Relaxed structures: Sn4Pb

In Sn4Pb, a fraction x of the Pb atoms was replaced by Ge. Every composition used one cell of 10 atoms with 2 of these sites, and the atoms and the lattice relaxed.

Sn4Pb (I4/m), relaxed in PBEsol (our DFT code):
{"group": "I4/m", "cell": {"a": 7.329, "c": 5.069}, "sites": [["Pb", "2a", 0, 0, 0], ["Sn", "8h", 0.0932, 0.3013, 0.5]]}

Sn4Pb (I4/m), relaxed in r2SCAN (our DFT code):
{"group": "I4/m", "cell": {"a": 7.392, "c": 5.164}, "sites": [["Pb", "2a", 0, 0, 0], ["Sn", "8h", 0.0884, 0.3016, 0.5]]}

Sn4Pb (I4/m), relaxed in MS-PBEl (VASP):
{"group": "I4/m", "cell": {"a": 7.358, "c": 5.108}, "sites": [["Pb", "2a", 0, 0, 0], ["Sn", "8h", 0.0908, 0.3008, 0.5]]}

Sn4Pb (I4/m), relaxed in HSEsol (our DFT code):
{"group": "I4/m", "cell": {"a": 7.306, "c": 5.07}, "sites": [["Pb", "2a", 0, 0, 0], ["Sn", "8h", 0.0931, 0.301, 0.5]]}

Sn4Pb (I4/m), relaxed in WC (SIESTA):
{"group": "I4/m", "cell": {"a": 7.387, "c": 5.144}, "sites": [["Pb", "2a", 0, 0, 0], ["Sn", "8h", 0.0925, 0.3012, 0.5]]}

Sn8PbGe (P4/m), unstable to distortion according to a learned potential, relaxed in r2SCAN (our DFT code):
{"group": "P4/m", "cell": {"a": 7.292, "c": 5.082}, "sites": [["Ge", "1a", 0, 0, 0], ["Pb", "1d", 0.5, 0.5, 0.5], ["Sn", "4j", 0.1838, 0.3804, 0], ["Sn", "4k", 0.0981, 0.713, 0.5]]}

Sn8PbGe (P4/m), unstable to distortion according to a learned potential, relaxed in MS-PBEl (VASP):
{"group": "P4/m", "cell": {"a": 7.257, "c": 5.014}, "sites": [["Ge", "1a", 0, 0, 0], ["Pb", "1d", 0.5, 0.5, 0.5], ["Sn", "4j", 0.188, 0.3852, 0], ["Sn", "4k", 0.0976, 0.7111, 0.5]]}

Sn8PbGe (P4/m), unstable to distortion according to a learned potential, relaxed in HSE06 (our DFT code):
{"group": "P4/m", "cell": {"a": 7.279, "c": 5.062}, "sites": [["Ge", "1a", 0, 0, 0], ["Pb", "1d", 0.5, 0.5, 0.5], ["Sn", "4j", 0.1869, 0.3823, 0], ["Sn", "4k", 0.0963, 0.7111, 0.5]]}

Sn8PbGe (P4/m), unstable to distortion according to a learned potential, relaxed in HSEsol (our DFT code):
{"group": "P4/m", "cell": {"a": 7.194, "c": 5.011}, "sites": [["Ge", "1a", 0, 0, 0], ["Pb", "1d", 0.5, 0.5, 0.5], ["Sn", "4j", 0.188, 0.3825, 0], ["Sn", "4k", 0.0961, 0.7101, 0.5]]}

Sn8PbGe (P4/m), unstable to distortion according to a learned potential, relaxed in WC (SIESTA):
{"group": "P4/m", "cell": {"a": 7.279, "c": 5.078}, "sites": [["Ge", "1a", 0, 0, 0], ["Pb", "1d", 0.5, 0.5, 0.5], ["Sn", "4j", 0.1895, 0.3827, 0], ["Sn", "4k", 0.0946, 0.7091, 0.5]]}

Sn4Ge (I4/m), relaxed in PBEsol (our DFT code):
{"group": "I4/m", "cell": {"a": 8.413, "c": 3.453}, "sites": [["Ge", "2a", 0, 0, 0], ["Sn", "8h", 0.0864, 0.2824, 0.5]]}

Sn4Ge (I4/m), relaxed in r2SCAN (our DFT code):
{"group": "I4/m", "cell": {"a": 8.518, "c": 3.474}, "sites": [["Ge", "2a", 0, 0, 0], ["Sn", "8h", 0.0832, 0.2793, 0.5]]}

Sn4Ge (I4/m), relaxed in HSE06 (our DFT code):
{"group": "I4/m", "cell": {"a": 8.482, "c": 3.477}, "sites": [["Ge", "2a", 0, 0, 0], ["Sn", "8h", 0.0857, 0.2814, 0.5]]}

Sn4Ge (I4/m), relaxed in HSEsol (our DFT code):
{"group": "I4/m", "cell": {"a": 8.384, "c": 3.443}, "sites": [["Ge", "2a", 0, 0, 0], ["Sn", "8h", 0.0859, 0.282, 0.5]]}

Sn4Ge (I4/m), relaxed in WC (SIESTA):
{"group": "I4/m", "cell": {"a": 8.534, "c": 3.485}, "sites": [["Ge", "2a", 0, 0, 0], ["Sn", "8h", 0.0851, 0.2827, 0.5]]}
